Orthorhombic Ni6Al5Ge from first principles

Ni6Al5Ge was built from Fe6Al5Ge (Cmmm) by replacing Fe by Ni.

Method
VASP relaxed the cell in PBEsol, with PBE PAW potentials (Al, Ni, Ge_d), a 500 eV cutoff, Gaussian smearing of 0.1 eV. A copy was also relaxed with the machine-learned potential PET-OMat-S.

Computing times, on virtual CPUs of a shared Intel Xeon server
Method | k-points | One run
PBEsol (VASP) | 8×8×6 | not given
r2SCAN (VASP) | 8×8×6 | not given
PET-OMat-S | n/a | under 1 s on 1 CPU
PBEsol+DMFT (w2dynamics) | 10×6×10 | 17 min on 8 CPUs
One run is the wall time to compute the 12-atom cell from scratch, at fixed geometry with those k-points, plus any analysis of its bands, orbitals and charges, which differs between methods. DMFT's k-points and times are for primitive cells, which can have fewer atoms, and one run covers its bands and all the iterations of its loop.

The properties listed below are for a state with no moment on Ni. The density of states is a broadened average over interpolated bands, and can be 20% or more from the value at the Fermi level itself.

Properties
Method | Formation energy (eV/atom) | Volume per atom (Å³) | Bulk modulus (GPa) | Density of states within 0.4 eV of E_F (states/eV per atom)
PBEsol | −0.607 | 11.77 | n/a | 0.40
PET-OMat-S | −0.565 | 12.08 | 157 | n/a

It has no band gap in PBEsol, and the states at the Fermi level are mainly Ni d. Dynamical mean-field theory (PBEsol+DMFT in w2dynamics; U = 8.5 eV and J = 0.93 eV on Ni d) describes the paramagnet at 600 K. Such results depend on U and J. The paramagnet is a Fermi liquid. It has a mass enhancement of 1.1 and no large unscreened d moment.

Experiment
A sample of this composition has been made, with a cell that fits Pm-3m (Reichmann, 2011).

Stability
At 0 K, PET-OMat-S finds no imaginary vibration at the zone centre.

Structure
The crystal is orthorhombic (Cmmm). Its primitive cell in extended XYZ format, in Å:
12
Lattice="2.0228 -6.0771 0 2.0228 6.0771 0 0 0 5.7465" pbc="T T T"
Al 2.023 0 0
Al 2.023 -4.043 0
Al 2.023 4.043 0
Al 2.023 -4.015 2.873
Al 2.023 4.015 2.873
Ni 0 0 1.463
Ni 0 0 4.284
Ni 2.023 -2.001 1.442
Ni 2.023 2.001 4.305
Ni 2.023 2.001 1.442
Ni 2.023 -2.001 4.305
Ge 2.023 0 2.873